Relaxed structures: Y2ScAlO6

The outermost plane of O on both faces of a (11-20) film of Y2ScAlO6 was replaced by S or Se. The film has 30 atoms in its cell. They relaxed, at the in-plane lattice that an earlier step gave it.

A (11-20) film of Y2ScAlO6, about 8 Å thick, relaxed in PBEsol (Quantum ESPRESSO):
30
Lattice="5.3702 0.0008 0 -0.1904 7.6589 0 0 0 20.8772" pbc="T T F"
O 0.961 4.01 6.875
O 4.628 7.631 6.865
O 2.605 2.013 7.231
Sc 2.985 0.103 7.629
Y 0.248 1.991 7.62
Y 5.174 5.612 7.728
Al 2.503 3.762 7.865
O 2.751 5.654 7.99
O 4.258 3.588 8.575
O 1.198 0.553 9.021
O 3.805 0.176 9.432
O 1.644 3.416 9.446
O 0.123 5.817 9.886
Y 2.548 5.927 10.345
Al 0 0 10.439
Sc -0.095 3.829 10.439
Y 2.632 1.733 10.532
O 5.057 1.842 10.991
O 3.536 4.244 11.431
O 1.375 7.484 11.445
O 3.982 7.107 11.857
O 0.922 4.072 12.302
O 2.428 2.005 12.887
Al 2.677 3.898 13.012
Y 0.006 2.048 13.149
Sc 2.194 7.557 13.249
Y 4.932 5.669 13.257
O 2.574 5.646 13.646
O 0.552 0.028 14.012
O 4.219 3.65 14.002

A (11-20) film of Y2ScAlO6, about 8 Å thick, relaxed in optB88-vdW (CP2K):
30
Lattice="5.3702 0.0008 0 -0.1904 7.6589 0 0 0 20.8772" pbc="T T F"
O 0.952 3.964 6.819
O 4.618 7.601 6.81
O 2.693 2.026 7.204
Sc 2.962 0.092 7.601
Y 0.172 1.986 7.57
Y -0.135 5.626 7.701
Al 2.5 3.759 7.823
O 2.667 5.656 7.954
O 4.248 3.624 8.574
O 1.183 0.542 8.974
O 3.802 0.167 9.425
O 1.648 3.445 9.419
O 0.1 5.825 9.901
Y 2.549 5.904 10.347
Al 0 0 10.439
Sc -0.095 3.829 10.439
Y 2.631 1.755 10.53
O 5.08 1.834 10.976
O 3.532 4.215 11.458
O 1.377 7.493 11.452
O 3.996 7.117 11.903
O 0.932 4.036 12.303
O 2.513 2.004 12.923
Al 2.68 3.901 13.054
Y 5.315 2.034 13.176
Y 5.008 5.673 13.307
Sc 2.217 7.568 13.277
O 2.487 5.634 13.673
O 0.561 0.058 14.068
O 4.228 3.696 14.059

A (11-20) film of Y2ScAlO6, about 8 Å thick, with S for the outermost O, relaxed in PBEsol (Quantum ESPRESSO):
30
Lattice="5.3702 0.0008 0 -0.1904 7.6589 0 0 0 20.1471" pbc="T T F"
S 4.738 7.576 5.832
S 1.1 3.775 5.869
Sc 2.667 7.652 7.26
Y -0.015 2.018 7.478
O 3.109 1.967 7.501
Y 0.104 5.74 7.534
Al 2.604 3.796 7.572
O 2.3 5.677 7.771
O 4.308 4.022 8.232
O 1.157 0.377 8.558
O 1.592 3.404 9.041
O 3.678 7.485 9
O 0.271 5.824 9.933
Y 2.66 1.701 9.982
Al 0 0 10.074
Sc -0.095 3.829 10.074
O 4.909 1.836 10.214
Y 2.52 5.958 10.166
O 1.502 0.175 11.147
O 3.588 4.255 11.106
O 4.022 7.283 11.589
O 0.872 3.638 11.915
O 2.879 1.982 12.376
Y 5.076 1.92 12.613
Al 2.575 3.864 12.575
O 2.07 5.693 12.646
Y 5.195 5.642 12.669
Sc 2.513 0.007 12.887
S 0.442 0.084 14.315
S 4.08 3.884 14.278

A (11-20) film of Y2ScAlO6, about 8 Å thick, with S for the outermost O, relaxed in optB88-vdW (CP2K):
30
Lattice="5.3702 0.0008 0 -0.1904 7.6589 0 0 0 20.1471" pbc="T T F"
S 1.098 3.794 5.811
S 4.728 7.577 5.761
Sc 2.853 0.001 7.218
Y -0.01 2.023 7.423
O 3.089 1.98 7.441
Al 2.601 3.806 7.528
Y 0.083 5.756 7.499
O 2.31 5.682 7.728
O 4.295 4.019 8.224
O 1.147 0.371 8.538
O 1.595 3.428 9.013
O 3.679 7.495 8.99
O 0.259 5.827 9.927
Y 2.656 1.719 9.994
Al 0 0 10.074
Sc -0.095 3.829 10.074
O 4.921 1.832 10.22
Y 2.524 5.941 10.153
O 3.585 4.232 11.134
O 1.501 0.165 11.157
O 4.033 7.288 11.609
O 0.884 3.64 11.923
O 2.87 1.978 12.419
Y 5.096 1.904 12.648
Al 2.578 3.853 12.619
Y 5.19 5.637 12.724
O 2.091 5.68 12.707
Sc 2.327 7.658 12.929
S 4.082 3.865 14.336
S 0.452 0.082 14.386

A (11-20) film of Y2ScAlO6, about 8 Å thick, with Se for the outermost O, relaxed in PBEsol (Quantum ESPRESSO):
30
Lattice="5.3702 0.0008 0 -0.1904 7.6589 0 0 0 20.1471" pbc="T T F"
Se 1.098 3.777 5.704
Se 4.806 7.591 5.657
Sc 2.642 7.65 7.237
Y -0.021 2.018 7.516
O 3.117 1.955 7.531
Al 2.612 3.798 7.566
Y 0.088 5.76 7.563
O 2.279 5.675 7.785
O 4.302 4.034 8.245
O 1.172 0.365 8.578
O 1.583 3.395 9.027
O 3.709 7.453 8.961
Y 2.654 1.697 9.979
O 0.281 5.824 9.967
Al 0 0 10.074
Sc -0.095 3.829 10.074
O 4.899 1.836 10.18
Y 2.526 5.963 10.169
O 3.596 4.265 11.12
O 1.47 0.206 11.186
O 4.008 7.295 11.569
O 0.878 3.626 11.902
O 2.9 1.984 12.362
Y 5.091 1.899 12.584
Al 2.568 3.862 12.581
Y 5.2 5.641 12.632
O 2.063 5.705 12.616
Sc 2.537 0.01 12.91
Se 4.082 3.883 14.443
Se 0.374 0.069 14.49

A (11-20) film of Y2ScAlO6, about 8 Å thick, with Se for the outermost O, relaxed in optB88-vdW (CP2K):
30
Lattice="5.3702 0.0008 0 -0.1904 7.6589 0 0 0 20.1471" pbc="T T F"
Se 1.096 3.788 5.643
Se 4.795 7.597 5.582
Sc 2.639 7.656 7.198
Y -0.015 2.023 7.47
O 3.102 1.967 7.494
Al 2.609 3.809 7.527
Y 0.066 5.78 7.53
O 2.284 5.678 7.739
O 4.287 4.041 8.242
O 1.167 0.358 8.562
O 3.718 7.447 8.945
O 1.586 3.421 9.003
Y 2.65 1.717 9.992
O 0.272 5.828 9.967
Al 0 0 10.074
Sc -0.095 3.829 10.074
O 4.908 1.832 10.18
Y 2.53 5.943 10.155
O 3.594 4.238 11.144
O 1.461 0.213 11.202
O 4.013 7.302 11.585
O 0.893 3.619 11.905
O 2.896 1.981 12.408
Y 5.113 1.879 12.617
Al 2.571 3.851 12.62
Y 5.195 5.637 12.677
O 2.078 5.693 12.653
Sc 2.541 0.004 12.95
Se 4.084 3.872 14.504
Se 0.385 0.063 14.565
